Relaxed structures: IrAl

In IrAl, one Al atom in 16 was replaced by Sb, Au or Bi. All runs used one cell of 32 atoms, in which the atoms and the lattice relaxed.

IrAl (Pm-3m), relaxed in r2SCAN+D3(BJ)-ATM:
{"group": "Pm-3m", "cell": {"a": 2.986}, "sites": [["Al", "1b", 0.5, 0.5, 0.5], ["Ir", "1a", 0, 0, 0]]}

Sb substituting for Al in IrAl (Pm-3m), 1 in 16, relaxed in r2SCAN:
{"group": "Fm-3m", "cell": {"a": 12.062}, "sites": [["Al", "4b", 0, 0, 0.5], ["Al", "8c", 0.25, 0.25, 0.25], ["Al", "24d", 0, 0.25, 0.25], ["Al", "24e", 0, 0, 0.2549], ["Ir", "32f", 0.125, 0.125, 0.375], ["Ir", "32f", 0.1266, 0.1266, 0.1266], ["Sb", "4a", 0, 0, 0]]}

Sb substituting for Al in IrAl (Pm-3m), 1 in 16, relaxed in PBEsol:
{"group": "Fm-3m", "cell": {"a": 12.049}, "sites": [["Al", "4b", 0, 0, 0.5], ["Al", "8c", 0.25, 0.25, 0.25], ["Al", "24d", 0, 0.25, 0.25], ["Al", "24e", 0, 0, 0.2547], ["Ir", "32f", 0.125, 0.125, 0.375], ["Ir", "32f", 0.1268, 0.1268, 0.1268], ["Sb", "4a", 0, 0, 0]]}

Sb substituting for Al in IrAl (Pm-3m), 1 in 16, relaxed in r2SCAN+D3(BJ)-ATM:
{"group": "Fm-3m", "cell": {"a": 12.032}, "sites": [["Al", "4b", 0, 0, 0.5], ["Al", "8c", 0.25, 0.25, 0.25], ["Al", "24d", 0, 0.25, 0.25], ["Al", "24e", 0, 0, 0.2548], ["Ir", "32f", 0.125, 0.125, 0.375], ["Ir", "32f", 0.1266, 0.1266, 0.1266], ["Sb", "4a", 0, 0, 0]]}

Sb substituting for Al in IrAl (Pm-3m), 1 in 16, relaxed in HSE06:
{"group": "Fm-3m", "cell": {"a": 12.025}, "sites": [["Al", "4b", 0, 0, 0.5], ["Al", "8c", 0.25, 0.25, 0.25], ["Al", "24d", 0, 0.25, 0.25], ["Al", "24e", 0, 0, 0.255], ["Ir", "32f", 0.125, 0.125, 0.375], ["Ir", "32f", 0.1265, 0.1265, 0.1265], ["Sb", "4a", 0, 0, 0]]}

Au substituting for Al in IrAl (Pm-3m), 1 in 16, relaxed in r2SCAN:
{"group": "Fm-3m", "cell": {"a": 12.028}, "sites": [["Al", "4b", 0, 0, 0.5], ["Al", "8c", 0.25, 0.25, 0.25], ["Al", "24d", 0, 0.25, 0.25], ["Al", "24e", 0, 0, 0.2483], ["Au", "4a", 0, 0, 0], ["Ir", "32f", 0.1239, 0.1239, 0.3761], ["Ir", "32f", 0.1293, 0.1293, 0.1293]]}

Au substituting for Al in IrAl (Pm-3m), 1 in 16, relaxed in PBEsol:
{"group": "Fm-3m", "cell": {"a": 12.009}, "sites": [["Al", "4b", 0, 0, 0.5], ["Al", "8c", 0.25, 0.25, 0.25], ["Al", "24d", 0, 0.25, 0.25], ["Al", "24e", 0, 0, 0.2482], ["Au", "4a", 0, 0, 0], ["Ir", "32f", 0.1239, 0.1239, 0.3761], ["Ir", "32f", 0.1291, 0.1291, 0.1291]]}

Au substituting for Al in IrAl (Pm-3m), 1 in 16, relaxed in r2SCAN+D3(BJ)-ATM:
{"group": "Fm-3m", "cell": {"a": 11.999}, "sites": [["Al", "4b", 0, 0, 0.5], ["Al", "8c", 0.25, 0.25, 0.25], ["Al", "24d", 0, 0.25, 0.25], ["Al", "24e", 0, 0, 0.2483], ["Au", "4a", 0, 0, 0], ["Ir", "32f", 0.1239, 0.1239, 0.3761], ["Ir", "32f", 0.1293, 0.1293, 0.1293]]}

Au substituting for Al in IrAl (Pm-3m), 1 in 16, relaxed in HSE06:
{"group": "Fm-3m", "cell": {"a": 11.994}, "sites": [["Al", "4b", 0, 0, 0.5], ["Al", "8c", 0.25, 0.25, 0.25], ["Al", "24d", 0, 0.25, 0.25], ["Al", "24e", 0, 0, 0.248], ["Au", "4a", 0, 0, 0], ["Ir", "32f", 0.1239, 0.1239, 0.3761], ["Ir", "32f", 0.1295, 0.1295, 0.1295]]}

Bi substituting for Al in IrAl (Pm-3m), 1 in 16, relaxed in r2SCAN:
{"group": "Fm-3m", "cell": {"a": 12.119}, "sites": [["Al", "4b", 0, 0, 0.5], ["Al", "8c", 0.25, 0.25, 0.25], ["Al", "24d", 0, 0.25, 0.25], ["Al", "24e", 0, 0, 0.2552], ["Bi", "4a", 0, 0, 0], ["Ir", "32f", 0.1243, 0.1243, 0.3757], ["Ir", "32f", 0.13, 0.13, 0.13]]}

Bi substituting for Al in IrAl (Pm-3m), 1 in 16, relaxed in PBEsol:
{"group": "Fm-3m", "cell": {"a": 12.102}, "sites": [["Al", "4b", 0, 0, 0.5], ["Al", "8c", 0.25, 0.25, 0.25], ["Al", "24d", 0, 0.25, 0.25], ["Al", "24e", 0, 0, 0.2546], ["Bi", "4a", 0, 0, 0], ["Ir", "32f", 0.1242, 0.1242, 0.3758], ["Ir", "32f", 0.1301, 0.1301, 0.1301]]}

Bi substituting for Al in IrAl (Pm-3m), 1 in 16, relaxed in r2SCAN+D3(BJ)-ATM:
{"group": "Fm-3m", "cell": {"a": 12.088}, "sites": [["Al", "4b", 0, 0, 0.5], ["Al", "8c", 0.25, 0.25, 0.25], ["Al", "24d", 0, 0.25, 0.25], ["Al", "24e", 0, 0, 0.2551], ["Bi", "4a", 0, 0, 0], ["Ir", "32f", 0.1243, 0.1243, 0.3757], ["Ir", "32f", 0.1299, 0.1299, 0.1299]]}

Bi substituting for Al in IrAl (Pm-3m), 1 in 16, relaxed in HSE06:
{"group": "Fm-3m", "cell": {"a": 12.083}, "sites": [["Al", "4b", 0, 0, 0.5], ["Al", "8c", 0.25, 0.25, 0.25], ["Al", "24d", 0, 0.25, 0.25], ["Al", "24e", 0, 0, 0.2552], ["Bi", "4a", 0, 0, 0], ["Ir", "32f", 0.1244, 0.1244, 0.3756], ["Ir", "32f", 0.1299, 0.1299, 0.1299]]}
